Relaxed structures from a DFT study of interstitial Li in C (Fd-3m)

They can include metastable forms, forms that only their symmetry keeps from distorting, and reference structures, such as a clean host or a free molecule. Many lattices were held, and may come from another functional.

A supercell with the defect (64 C and 1 Li atoms, charge +1), relaxed in r2SCAN:
65
Lattice="0 0 7.1222 0 -7.1222 0 7.1222 0 0" pbc="T T T"
C 4 -3.109 0.446
C 2.232 -1.342 0.446
C 0.494 -6.726 0.494
C 3.995 -6.682 0.45
C 2.237 -4.892 0.45
C 5.738 -4.848 0.494
C 0.45 -3.105 0.45
C 5.782 -1.347 0.45
C 3.116 -5.787 1.342
C 1.336 -4.006 1.336
C 3.116 -2.226 1.336
C 6.677 -2.226 1.342
C 4.896 -0.445 1.336
C 6.677 -5.787 1.387
C 4.877 -3.987 1.355
C 1.355 -0.465 1.355
C 2.232 -6.678 2.232
C 5.782 -6.682 2.237
C 0.45 -4.892 2.237
C 4 -4.896 2.232
C 2.226 -3.116 2.226
C 5.786 -3.109 2.232
C 0.446 -1.342 2.232
C 4.006 -1.336 2.226
C 1.342 -5.787 3.116
C 4.89 -5.787 3.116
C 3.116 -4.006 3.116
C 6.677 -4 3.116
C 1.336 -2.226 3.116
C 4.896 -2.226 3.116
C 6.677 -0.451 3.116
C 3.116 -0.446 3.116
C 0.45 -6.682 3.995
C 4 -6.678 4
C 2.232 -4.896 4
C 5.782 -4.892 3.995
C 0.446 -3.11 4
C 4.006 -3.116 4.006
C 2.226 -1.336 4.006
C 5.786 -1.342 4
C 6.677 -5.787 4.845
C 3.116 -5.787 4.89
C 1.355 -3.987 4.877
C 4.896 -4.006 4.896
C 3.116 -2.226 4.896
C 6.677 -2.226 4.89
C 4.877 -0.465 4.877
C 1.336 -0.446 4.896
C 5.738 -6.726 5.738
C 0.494 -4.848 5.738
C 2.237 -6.682 5.782
C 3.995 -4.892 5.782
C 2.232 -3.11 5.786
C 5.782 -3.105 5.782
C 0.45 -1.347 5.782
C 4 -1.342 5.786
C 1.387 -5.787 6.677
C 4.844 -5.787 6.677
Li 6.677 -5.787 6.677
C 3.116 -4 6.677
C 6.677 -3.954 6.677
C 1.342 -2.226 6.677
C 4.89 -2.226 6.677
C 3.116 -0.451 6.677
C 6.677 -0.497 6.677

A supercell with the defect (216 C and 1 Li atoms, charge +1), relaxed in r2SCAN:
217
Lattice="0 0 10.6834 0 -10.6834 0 10.6834 0 0" pbc="T T T"
C 4.01 -10.24 0.446
C 5.783 -8.456 0.446
C 4.009 -6.674 0.446
C 7.557 -6.667 0.447
C 2.229 -4.894 0.446
C 5.785 -4.894 0.446
C 9.347 -4.893 0.446
C 0.447 -3.12 0.446
C 4.009 -3.118 0.446
C 7.564 -3.119 0.446
C 2.236 -1.346 0.447
C 5.784 -1.339 0.446
C 0.496 -10.289 0.495
C 7.552 -10.244 0.451
C 2.242 -8.452 0.451
C 9.297 -8.407 0.496
C 0.451 -6.661 0.451
C 9.343 -1.351 0.451
C 3.124 -9.349 1.341
C 6.669 -9.347 1.341
C 1.337 -7.566 1.337
C 4.896 -7.566 1.337
C 3.117 -5.786 1.336
C 6.672 -5.781 1.338
C 10.237 -5.779 1.341
C 1.337 -4.007 1.337
C 4.896 -4.006 1.336
C 8.456 -4.006 1.337
C 3.121 -2.231 1.337
C 6.676 -2.227 1.336
C 10.239 -2.234 1.341
C 4.897 -0.447 1.337
C 8.456 -0.447 1.337
C 10.238 -9.348 1.391
C 8.435 -7.544 1.358
C 1.358 -0.468 1.358
C 2.236 -10.24 2.236
C 5.784 -10.239 2.229
C 9.342 -10.244 2.241
C 0.451 -8.452 2.241
C 4.009 -8.457 2.229
C 7.557 -8.456 2.236
C 2.227 -6.676 2.227
C 5.785 -6.675 2.227
C 9.346 -6.667 2.236
C 0.446 -4.894 2.229
C 4.007 -4.896 2.227
C 7.566 -4.894 2.227
C 2.228 -3.118 2.227
C 5.787 -3.116 2.227
C 9.347 -3.119 2.229
C 0.447 -1.346 2.236
C 4.009 -1.337 2.227
C 7.566 -1.337 2.227
C 1.341 -9.349 3.124
C 4.896 -9.348 3.119
C 8.452 -9.347 3.124
C 3.117 -7.567 3.117
C 6.672 -7.565 3.121
C 10.237 -7.562 3.124
C 1.336 -5.786 3.117
C 4.896 -5.786 3.117
C 8.455 -5.781 3.121
C 3.117 -4.007 3.117
C 6.676 -4.005 3.117
C 10.238 -4.006 3.119
C 1.337 -2.231 3.121
C 4.897 -2.227 3.117
C 8.457 -2.227 3.117
C 10.239 -0.45 3.124
C 3.121 -0.447 3.121
C 6.676 -0.446 3.117
C 0.447 -10.24 4.01
C 4.009 -10.239 4.008
C 7.564 -10.239 4.009
C 2.229 -8.457 4.009
C 5.785 -8.457 4.008
C 9.347 -8.456 4.01
C 0.446 -6.674 4.009
C 4.007 -6.676 4.007
C 7.566 -6.675 4.008
C 2.227 -4.896 4.006
C 5.786 -4.896 4.007
C 9.347 -4.894 4.008
C 0.446 -3.118 4.008
C 4.007 -3.117 4.007
C 7.566 -3.116 4.007
C 2.228 -1.337 4.008
C 5.787 -1.337 4.006
C 9.347 -1.339 4.009
C 3.119 -9.348 4.897
C 6.674 -9.348 4.897
C 10.238 -9.348 4.897
C 1.337 -7.566 4.896
C 4.896 -7.567 4.897
C 8.456 -7.566 4.897
C 3.117 -5.786 4.896
C 6.676 -5.786 4.897
C 10.238 -5.784 4.897
C 1.336 -4.006 4.897
C 4.896 -4.006 4.897
C 8.457 -4.006 4.897
C 3.117 -2.227 4.897
C 6.676 -2.227 4.896
C 10.238 -2.228 4.897
C 1.337 -0.447 4.897
C 4.896 -0.446 4.897
C 8.456 -0.447 4.896
C 2.229 -10.239 5.784
C 5.785 -10.239 5.784
C 9.347 -10.24 5.783
C 0.447 -8.456 5.783
C 4.009 -8.457 5.784
C 7.564 -8.457 5.784
C 2.228 -6.675 5.784
C 5.787 -6.676 5.786
C 9.347 -6.674 5.784
C 0.446 -4.895 5.784
C 4.007 -4.896 5.786
C 7.566 -4.896 5.786
C 2.227 -3.117 5.786
C 5.786 -3.117 5.786
C 9.347 -3.118 5.784
C 0.446 -1.339 5.784
C 4.007 -1.337 5.786
C 7.566 -1.337 5.784
C 1.341 -9.347 6.669
C 4.896 -9.348 6.674
C 8.452 -9.349 6.669
C 3.121 -7.565 6.672
C 6.676 -7.567 6.676
C 10.239 -7.562 6.669
C 1.337 -5.782 6.672
C 4.897 -5.786 6.676
C 8.457 -5.786 6.676
C 3.117 -4.006 6.676
C 6.676 -4.007 6.676
C 10.238 -4.006 6.674
C 1.336 -2.227 6.676
C 4.896 -2.227 6.676
C 8.456 -2.231 6.672
C 10.237 -0.451 6.669
C 3.117 -0.446 6.676
C 6.672 -0.447 6.672
C 0.451 -10.244 7.551
C 4.009 -10.239 7.564
C 7.557 -10.24 7.557
C 2.236 -8.456 7.557
C 5.784 -8.457 7.564
C 9.343 -8.452 7.551
C 0.447 -6.667 7.557
C 4.009 -6.675 7.565
C 7.566 -6.676 7.566
C 2.228 -4.894 7.565
C 5.787 -4.896 7.566
C 9.347 -4.894 7.564
C 0.446 -3.119 7.564
C 4.007 -3.117 7.566
C 7.566 -3.118 7.565
C 2.227 -1.337 7.566
C 5.785 -1.337 7.565
C 9.346 -1.346 7.557
C 10.238 -9.348 8.402
C 1.358 -7.545 8.435
C 8.435 -0.468 8.435
C 3.124 -9.347 8.452
C 6.669 -9.349 8.452
C 4.897 -7.566 8.456
C 8.456 -7.566 8.456
C 3.121 -5.782 8.456
C 6.676 -5.786 8.457
C 10.239 -5.779 8.452
C 1.337 -4.006 8.456
C 4.896 -4.006 8.457
C 8.456 -4.007 8.456
C 3.117 -2.227 8.457
C 6.672 -2.231 8.456
C 10.237 -2.234 8.452
C 1.337 -0.447 8.456
C 4.896 -0.447 8.456
C 9.298 -10.289 9.297
C 2.242 -10.244 9.342
C 5.783 -10.24 9.346
C 4.01 -8.456 9.346
C 7.552 -8.452 9.342
C 0.496 -8.407 9.297
C 2.236 -6.667 9.346
C 5.784 -6.674 9.347
C 9.342 -6.661 9.342
C 0.447 -4.893 9.346
C 4.009 -4.895 9.347
C 7.564 -4.894 9.347
C 2.229 -3.119 9.347
C 5.785 -3.118 9.347
C 9.347 -3.12 9.346
C 0.451 -1.351 9.342
C 4.009 -1.339 9.347
C 7.557 -1.346 9.346
C 1.391 -9.348 10.238
C 4.896 -9.348 10.238
C 8.402 -9.348 10.238
Li 10.238 -9.348 10.238
C 3.124 -7.562 10.237
C 6.669 -7.562 10.239
C 10.238 -7.512 10.238
C 1.341 -5.779 10.237
C 4.896 -5.784 10.238
C 8.452 -5.779 10.239
C 3.119 -4.006 10.238
C 6.674 -4.006 10.238
C 10.238 -4.006 10.238
C 1.341 -2.234 10.239
C 4.896 -2.228 10.238
C 8.452 -2.234 10.237
C 3.124 -0.451 10.239
C 6.669 -0.45 10.237
C 10.238 -0.501 10.238

A supercell with the defect (64 C and 1 Li atoms, charge +1), relaxed in HSE06 with r2SCAN's correction to the forces for the k-mesh:
65
Lattice="0 0 7.0868 0 -7.0868 0 7.0868 0 0" pbc="T T T"
C 3.976 -6.65 0.447
C 2.226 -4.868 0.447
C 0.449 -3.091 0.447
C 3.981 -3.095 0.443
C 2.222 -1.336 0.443
C 5.754 -1.341 0.447
C 0.492 -6.693 0.49
C 5.711 -4.826 0.49
C 3.1 -5.757 1.335
C 1.328 -3.985 1.33
C 4.851 -3.966 1.349
C 3.1 -2.214 1.33
C 6.643 -2.214 1.335
C 1.348 -0.462 1.35
C 4.871 -0.443 1.33
C 6.643 -5.757 1.379
C 5.754 -6.65 2.224
C 2.222 -6.646 2.22
C 0.449 -4.868 2.224
C 3.981 -4.872 2.22
C 2.216 -3.101 2.214
C 5.758 -3.095 2.22
C 0.445 -1.336 2.22
C 3.987 -1.33 2.214
C 1.334 -5.757 3.101
C 4.865 -5.757 3.101
C 3.1 -3.985 3.101
C 6.643 -3.98 3.101
C 1.329 -2.214 3.101
C 4.871 -2.214 3.101
C 3.1 -0.443 3.101
C 6.643 -0.448 3.101
C 0.449 -6.65 3.974
C 3.981 -6.646 3.979
C 2.222 -4.872 3.979
C 5.754 -4.868 3.974
C 0.445 -3.095 3.979
C 3.987 -3.101 3.985
C 2.216 -1.33 3.985
C 5.758 -1.336 3.979
C 6.643 -5.757 4.823
C 3.1 -5.757 4.867
C 1.348 -3.966 4.853
C 4.871 -3.985 4.872
C 3.1 -2.214 4.872
C 6.643 -2.214 4.867
C 4.851 -0.462 4.853
C 1.328 -0.443 4.872
C 5.711 -6.693 5.709
C 0.492 -4.825 5.709
C 2.226 -6.65 5.752
C 3.976 -4.868 5.752
C 2.222 -3.095 5.756
C 5.754 -3.091 5.752
C 0.449 -1.341 5.752
C 3.981 -1.336 5.756
C 1.378 -5.757 6.645
C 4.821 -5.757 6.644
Li 6.644 -5.758 6.644
C 3.1 -3.98 6.644
C 6.643 -3.936 6.644
C 1.334 -2.214 6.644
C 4.865 -2.214 6.644
C 6.643 -0.492 6.645
C 3.1 -0.448 6.644

A supercell with the defect (64 C and 1 Li atoms, charge +1), relaxed in PBEsol with r2SCAN's correction to the forces for the k-mesh:
65
Lattice="0 0 7.1099 0 -7.1099 0 7.1099 0 0" pbc="T T T"
C 3.989 -6.672 0.449
C 2.234 -4.884 0.449
C 0.45 -3.101 0.449
C 3.994 -3.105 0.444
C 2.229 -1.341 0.444
C 5.772 -1.345 0.449
C 0.494 -6.716 0.492
C 5.728 -4.84 0.493
C 3.11 -5.776 1.34
C 1.333 -3.998 1.334
C 3.11 -2.221 1.334
C 6.665 -2.221 1.34
C 4.887 -0.444 1.334
C 6.665 -5.776 1.385
C 4.867 -3.978 1.354
C 1.353 -0.464 1.354
C 2.229 -6.668 2.227
C 5.772 -6.672 2.232
C 0.45 -4.884 2.232
C 3.994 -4.888 2.227
C 2.223 -3.111 2.221
C 5.777 -3.105 2.227
C 0.446 -1.341 2.227
C 4 -1.335 2.221
C 1.338 -5.776 3.111
C 4.881 -5.776 3.111
C 3.11 -3.998 3.111
C 6.665 -3.992 3.111
C 1.333 -2.221 3.111
C 4.886 -2.221 3.111
C 3.11 -0.444 3.111
C 6.665 -0.45 3.111
C 0.45 -6.672 3.987
C 3.993 -6.668 3.992
C 2.229 -4.888 3.992
C 5.772 -4.884 3.987
C 0.446 -3.105 3.992
C 4 -3.111 3.998
C 2.223 -1.335 3.998
C 5.777 -1.341 3.992
C 6.665 -5.776 4.838
C 3.11 -5.776 4.882
C 1.353 -3.978 4.868
C 4.887 -3.998 4.888
C 3.11 -2.221 4.888
C 6.665 -2.221 4.882
C 4.867 -0.464 4.868
C 1.333 -0.444 4.888
C 5.728 -6.716 5.726
C 0.494 -4.84 5.727
C 2.234 -6.672 5.77
C 3.989 -4.884 5.77
C 2.229 -3.105 5.775
C 5.772 -3.101 5.77
C 0.45 -1.345 5.77
C 3.993 -1.341 5.775
C 1.383 -5.776 6.666
C 4.836 -5.776 6.666
Li 6.665 -5.777 6.665
C 3.11 -3.992 6.666
C 6.665 -3.948 6.666
C 1.338 -2.221 6.666
C 4.881 -2.221 6.666
C 6.665 -0.495 6.666
C 3.11 -0.45 6.666
